Relaxed structures: LaYAl2O6

In LaYAl2O6, every Y atom was replaced by Sc, Lu or Bi. Each began in the structure of LaYAl2O6, and the atoms and the lattice relaxed within its symmetry.

LaYAl2O6 (P-3m1), unstable to distortion according to a learned potential, relaxed in HSE06 (VASP):
{"group": "P-3m1", "cell": {"a": 3.583, "c": 11.291}, "sites": [["Al", "2d", "1/3", "2/3", 0.2589], ["La", "1a", 0, 0, 0], ["O", "2c", 0, 0, 0.2594], ["O", "2d", "1/3", "2/3", 0.1009], ["O", "2d", "1/3", "2/3", 0.4152], ["Y", "1b", 0, 0, 0.5]]}

LaScAl2O6 (P-3m1), unstable to distortion according to a learned potential, relaxed in HSE06 (VASP):
{"group": "P-3m1", "cell": {"a": 3.455, "c": 11.43}, "sites": [["Al", "2d", "1/3", "2/3", 0.266], ["La", "1a", 0, 0, 0], ["O", "2c", 0, 0, 0.2667], ["O", "2d", "1/3", "2/3", 0.1073], ["O", "2d", "1/3", "2/3", 0.4222], ["Sc", "1b", 0, 0, 0.5]]}

LaBiAl2O6 (P-3m1), unstable to distortion according to a learned potential, relaxed in r2SCAN (VASP):
{"group": "P-3m1", "cell": {"a": 3.62, "c": 11.609}, "sites": [["Al", "2d", "1/3", "2/3", 0.2504], ["Bi", "1b", 0, 0, 0.5], ["La", "1a", 0, 0, 0], ["O", "2c", 0, 0, 0.2497], ["O", "2d", "1/3", "2/3", 0.0972], ["O", "2d", "1/3", "2/3", 0.4041]]}

LaBiAl2O6 (P-3m1), unstable to distortion according to a learned potential, relaxed in HSE06 (VASP):
{"group": "P-3m1", "cell": {"a": 3.63, "c": 11.5}, "sites": [["Al", "2d", "1/3", "2/3", 0.2506], ["Bi", "1b", 0, 0, 0.5], ["La", "1a", 0, 0, 0], ["O", "2c", 0, 0, 0.2501], ["O", "2d", "1/3", "2/3", 0.0965], ["O", "2d", "1/3", "2/3", 0.4053]]}

LaBiAl2O6 (P-3m1), held on the lattice of LaYAl2O6, relaxed in r2SCAN (VASP):
{"group": "P-3m1", "cell": {"a": 3.578, "c": 11.366}, "sites": [["Al", "2d", "1/3", "2/3", 0.2506], ["Bi", "1b", 0, 0, 0.5], ["La", "1a", 0, 0, 0], ["O", "2c", 0, 0, 0.2501], ["O", "2d", "1/3", "2/3", 0.0966], ["O", "2d", "1/3", "2/3", 0.4051]]}

LaBiAl2O6 (P-3m1), held on the lattice of LaYAl2O6, relaxed in HSE06 (VASP):
{"group": "P-3m1", "cell": {"a": 3.583, "c": 11.291}, "sites": [["Al", "2d", "1/3", "2/3", 0.2509], ["Bi", "1b", 0, 0, 0.5], ["La", "1a", 0, 0, 0], ["O", "2c", 0, 0, 0.2504], ["O", "2d", "1/3", "2/3", 0.0961], ["O", "2d", "1/3", "2/3", 0.4061]]}
